Computed properties of PbTiN2 (R-3m)

The starting structure is that of ScN (Fm-3m), with Sc replaced by equal parts of Pb and Ti in one ordered arrangement.

How was it computed?
VASP relaxed the cell in PBE, with PBE PAW potentials (N, Ti_sv, Pb_d), a 520 eV cutoff, Gaussian smearing of 0.1 eV. A copy was also relaxed with the machine-learned potential PET-OMat-S.

Computing times, on virtual CPUs of a shared server
Method | k-points | One run
PBE (VASP) | 14×14×14 | 3.2 min on 1 CPU
LAK (VASP) | 14×14×14 | 8.9 min on 1 CPU
PET-OMat-S | n/a | under 1 s on 1 CPU
One run is the wall time to compute the 4-atom cell from scratch, at fixed geometry with those k-points, plus any analysis of its bands, orbitals and charges, which differs between methods.

A machine-learned potential finds that this structure, once disturbed, distorts and gains at least 238 meV per atom. The density of states is a broadened average over interpolated bands, and can be 20% or more from the value at the Fermi level itself. The Fermi velocity is from interpolated bands, which at times puts it 10 to 20% too low.

Where are the atoms?
{"space_group": "R-3m (No. 166, hexagonal axes)", "abc_angstrom": [3.196, 3.196, 17.978], "angles": [90, 90, 120], "sites": [["N", "6c", 0, 0, 0.2738], ["Ti", "3a", 0, 0, 0], ["Pb", "3b", 0, 0, 0.5]]}

What does the calculation predict?
Formation energy (eV/atom): PBE gives −0.373, PET-OMat-S gives −0.427
Volume per atom (Å³): PBE gives 13.25, PET-OMat-S gives 13.28
Bulk modulus (GPa): PET-OMat-S gives 148
Density of states at E_F (states/eV per atom): PBE gives 0.16
Mean Fermi velocity (10⁵ m/s): PBE gives 3.0

It has no band gap in PBE, and the states at the Fermi level are mainly N p, Pb p and Ti d. Local-orbital LDA in the program CP2K disagrees on the formation energy, giving −0.751 eV/atom.

What is known of its stability?
At 0 K, PET-OMat-S finds it unstable, with imaginary vibration at the zone centre (down to 180i cm⁻¹).